PdInSn4 (P4/mmm)

PdInSn4 was derived from PdAgSn4 (P4/mmm) by replacing Ag by In.

The geometry is from r2SCAN (our DFT code, 500 eV cutoff) under symmetry constraints. Single-point runs followed with RPA@r2SCAN (VASP). Values from the hybrid HSE06 (our DFT code) and PBEsol (our DFT code) follow a separate relaxation.

Computing times, on virtual CPUs of a shared AMD EPYC server
Method | k-points | One run
r2SCAN (our DFT code) | 8×8×6 | 53 s on 1 CPU
PBEsol (our DFT code) | 8×8×6 | 34 s on 1 CPU
SCAN+rVV10 (VASP) | 8×8×6 | not given
r2SCAN+SOC (our DFT code) | 8×8×6 | 59 s on 2 CPUs
HSE06 (our DFT code) | 7×7×5 | 38 s on 6 CPUs
RPA@r2SCAN (VASP) | n/a | not given
One run is the wall time to compute the 6-atom cell from scratch, at fixed geometry with those k-points, plus any analysis of its bands, orbitals and charges, which differs between methods. The RPA's time for a cell covers about twenty starts of its program, on the primitive cell and several k-meshes, which count as one run.

The RPA's numerical error is about 5 meV per atom in a crystal with a clear gap and 15 in one without, or at times three times that, so it doesn't resolve smaller differences. HSE06 tends to make a metal's bands too wide and its moments too large, so a GGA is often nearer to measurement. The density of states is a broadened average over interpolated bands, and can be 20% or more from the value at the Fermi level itself.

Formation energy (eV/atom): r2SCAN gives −0.076, HSE06 gives −0.129, PBEsol gives −0.161, RPA@r2SCAN gives −0.089
Volume per atom (Å³): r2SCAN gives 26.34, HSE06 gives 26.27, PBEsol gives 25.80
Density of states at E_F (states/eV per atom): r2SCAN gives 0.40, HSE06 gives 0.34, PBEsol gives 0.43
Highest phonon at Γ (cm⁻¹): HSE06 gives 141, PBEsol gives 146

It has no band gap in r2SCAN. It has none in HSE06 either.

At 0 K, r2SCAN finds almost no stiffness against one strain.

data_PdInSn4
_symmetry_space_group_name_H-M 'P4/mmm'
_symmetry_Int_Tables_number 123
_cell_length_a 4.694
_cell_length_b 4.694
_cell_length_c 7.172
_cell_angle_alpha 90
_cell_angle_beta 90
_cell_angle_gamma 90
loop_
_atom_site_label
_atom_site_fract_x
_atom_site_fract_y
_atom_site_fract_z
Pd1 0 0 0
In1 0.5 0.5 0.5
Sn1 0 0.5 0.2209